Relaxed structures: Pb5SnTe6

In Pb5SnTe6, every Sn atom was replaced by Ge or Hg. Each began in the structure of Pb5SnTe6, and the atoms and the lattice relaxed within its symmetry.

Pb5SnTe6 (C2/m), relaxed in r2SCAN (our DFT code):
{"group": "C2/m", "cell": {"a": 7.971, "b": 13.809, "c": 7.974, "beta": 109.45}, "sites": [["Pb", "2a", 0, 0, 0], ["Pb", "4g", 0, 0.3317, 0], ["Pb", "4h", 0, 0.1661, 0.5], ["Sn", "2d", 0, 0.5, 0.5], ["Te", "4i", 0.2453, 0.5, 0.251], ["Te", "8j", 0.2462, 0.3357, 0.7465]]}

Pb5SnTe6 (C2/m), relaxed in SCAN (VASP):
{"group": "C2/m", "cell": {"a": 7.93, "b": 13.739, "c": 7.935, "beta": 109.44}, "sites": [["Pb", "2a", 0, 0, 0], ["Pb", "4g", 0, 0.3314, 0], ["Pb", "4h", 0, 0.166, 0.5], ["Sn", "2d", 0, 0.5, 0.5], ["Te", "4i", 0.2456, 0.5, 0.2509], ["Te", "8j", 0.2465, 0.3356, 0.7468]]}

Pb5SnTe6 (C2/m), relaxed in SCAN+rVV10 (VASP):
{"group": "C2/m", "cell": {"a": 7.889, "b": 13.673, "c": 7.899, "beta": 109.43}, "sites": [["Pb", "2a", 0, 0, 0], ["Pb", "4g", 0, 0.3313, 0], ["Pb", "4h", 0, 0.1659, 0.5], ["Sn", "2d", 0, 0.5, 0.5], ["Te", "4i", 0.2457, 0.5, 0.2507], ["Te", "8j", 0.2466, 0.3355, 0.7469]]}

Pb5SnTe6 (C2/m), relaxed in LDA (SIESTA):
{"group": "C2/m", "cell": {"a": 7.818, "b": 13.55, "c": 7.826, "beta": 109.44}, "sites": [["Pb", "2a", 0, 0, 0], ["Pb", "4g", 0, 0.3309, 0], ["Pb", "4h", 0, 0.1656, 0.5], ["Sn", "2d", 0, 0.5, 0.5], ["Te", "4i", 0.2452, 0.5, 0.2505], ["Te", "8j", 0.2463, 0.3356, 0.7465]]}

Pb5GeTe6 (C2/m), relaxed in PBEsol (our DFT code):
{"group": "C2/m", "cell": {"a": 7.787, "b": 13.48, "c": 7.786, "beta": 109.45}, "sites": [["Ge", "2d", 0, 0.5, 0.5], ["Pb", "2a", 0, 0, 0], ["Pb", "4g", 0, 0.3269, 0], ["Pb", "4h", 0, 0.1644, 0.5], ["Te", "4i", 0.2332, 0.5, 0.2534], ["Te", "8j", 0.2364, 0.3418, 0.7373]]}

Pb5GeTe6 (C2/m), relaxed in SCAN+rVV10 (VASP):
{"group": "C2/m", "cell": {"a": 7.82, "b": 13.532, "c": 7.816, "beta": 109.42}, "sites": [["Ge", "2d", 0, 0.5, 0.5], ["Pb", "2a", 0, 0, 0], ["Pb", "4g", 0, 0.3289, 0], ["Pb", "4h", 0, 0.1655, 0.5], ["Te", "4i", 0.2348, 0.5, 0.254], ["Te", "8j", 0.2375, 0.3414, 0.7383]]}

Pb5GeTe6 (C2/m), relaxed in LDA (SIESTA):
{"group": "C2/m", "cell": {"a": 7.753, "b": 13.429, "c": 7.755, "beta": 109.46}, "sites": [["Ge", "2d", 0, 0.5, 0.5], ["Pb", "2a", 0, 0, 0], ["Pb", "4g", 0, 0.3265, 0], ["Pb", "4h", 0, 0.1641, 0.5], ["Te", "4i", 0.2342, 0.5, 0.2526], ["Te", "8j", 0.2374, 0.341, 0.7383]]}

Pb5HgTe6 (C2/m), relaxed in SCAN (VASP):
{"group": "C2/m", "cell": {"a": 7.878, "b": 13.606, "c": 7.908, "beta": 109.72}, "sites": [["Hg", "2d", 0, 0.5, 0.5], ["Pb", "2a", 0, 0, 0], ["Pb", "4g", 0, 0.3294, 0], ["Pb", "4h", 0, 0.1649, 0.5], ["Te", "4i", 0.2413, 0.5, 0.2498], ["Te", "8j", 0.2401, 0.3393, 0.7409]]}

Pb5HgTe6 (C2/m), relaxed in SCAN+rVV10 (VASP):
{"group": "C2/m", "cell": {"a": 7.838, "b": 13.538, "c": 7.863, "beta": 109.67}, "sites": [["Hg", "2d", 0, 0.5, 0.5], ["Pb", "2a", 0, 0, 0], ["Pb", "4g", 0, 0.3294, 0], ["Pb", "4h", 0, 0.165, 0.5], ["Te", "4i", 0.2412, 0.5, 0.2505], ["Te", "8j", 0.2403, 0.3392, 0.7412]]}

Pb5HgTe6 (C2/m), relaxed in LDA (SIESTA):
{"group": "C2/m", "cell": {"a": 7.75, "b": 13.429, "c": 7.78, "beta": 109.5}, "sites": [["Hg", "2d", 0, 0.5, 0.5], ["Pb", "2a", 0, 0, 0], ["Pb", "4g", 0, 0.3272, 0], ["Pb", "4h", 0, 0.1643, 0.5], ["Te", "4i", 0.2356, 0.5, 0.2531], ["Te", "8j", 0.238, 0.3406, 0.739]]}
